Computed properties of Mo3Pt5 (Cmmm)

Mo3Pt5 was built from V3Pt5 (P4/mmm) by replacing V by Mo, then relaxing it anew from a structure of space group Cmmm.

Our DFT code relaxed the cell in r2SCAN, with our DFT code's soft PAW datasets, plane waves to 500 eV, Gaussian smearing of 0.1 eV. A copy was also relaxed with the hybrid HSE06 (our DFT code), PBEsol (our DFT code) and the machine-learned potential SevenNet-0.

Computing times, on virtual CPUs of a shared AMD EPYC server
Method | k-points | One run
r2SCAN (our DFT code) | 7×7×10 | 95 s on 1 CPU
r2SCAN (VASP) | 7×7×10 | not given
PBEsol (our DFT code) | 7×7×10 | 49 s on 1 CPU
r2SCAN+D3(BJ) (our DFT code) | 7×7×10 | 44 s on 1 CPU
HSE06 (our DFT code) | 7×7×10 | 40 s on 12 CPUs
SevenNet-0 | n/a | under 1 s on 1 CPU
PBEsol+DMFT (w2dynamics) | 10×6×6 | not given
One run is the wall time to compute the 8-atom cell from scratch, at fixed geometry with those k-points, plus any analysis of its bands, orbitals and charges, which differs between methods. DMFT's k-points and times are for primitive cells, which can have fewer atoms, and one run covers its bands and all the iterations of its loop.

HSE06 tends to make a metal's bands too wide and its moments too large, so a GGA is often nearer to measurement. The density of states is a broadened average over interpolated bands, and can be 20% or more from the value at the Fermi level itself.

The crystal is orthorhombic (Cmmm). Its primitive cell in fractional coordinates:
a, b, c = 5.625, 5.625, 3.852 Å; α, β, γ = 90°, 90°, 92.51°
Mo 0 0 0
Mo 0.2423 0.2423 0.5
Mo 0.7577 0.7577 0.5
Pt 0.5 0.5 0
Pt 0 0.5 0
Pt 0.5 0 0
Pt 0.7556 0.2444 0.5
Pt 0.2444 0.7556 0.5

Property | Method and value
Formation energy (eV/atom) | r2SCAN gives −0.217, HSE06 gives −0.219, PBEsol gives −0.236, SevenNet-0 gives −0.320
Volume per atom (Å³) | r2SCAN gives 15.22, HSE06 gives 15.02, PBEsol gives 14.97, SevenNet-0 gives 15.51
Bulk modulus (GPa) | PBEsol gives 293, SevenNet-0 gives 262
Density of states at E_F (states/eV per atom) | r2SCAN gives 1.03, HSE06 gives 0.81, PBEsol gives 1.08
Shear modulus (GPa) | PBEsol gives 132, SevenNet-0 gives 63
Debye temperature from elasticity (K) | PBEsol gives 370, SevenNet-0 gives 261

It has no band gap in r2SCAN, and the states at the Fermi level are mainly Mo d and Pt d. It has none in HSE06 either. Dynamical mean-field theory (PBEsol+DMFT in w2dynamics; U = 3.2 eV and J = 0.53 eV on Mo d) describes the paramagnet at 600 K. Such results depend on U and J. The paramagnet is a Fermi liquid. It has a mass enhancement of 1.1 and no large unscreened d moment.

At 0 K, PBEsol finds no imaginary vibration at the zone centre, though SevenNet-0 finds a vibration that is very soft or unstable. In r2SCAN another structure, of space group P4/mmm, lies 116 meV/atom lower.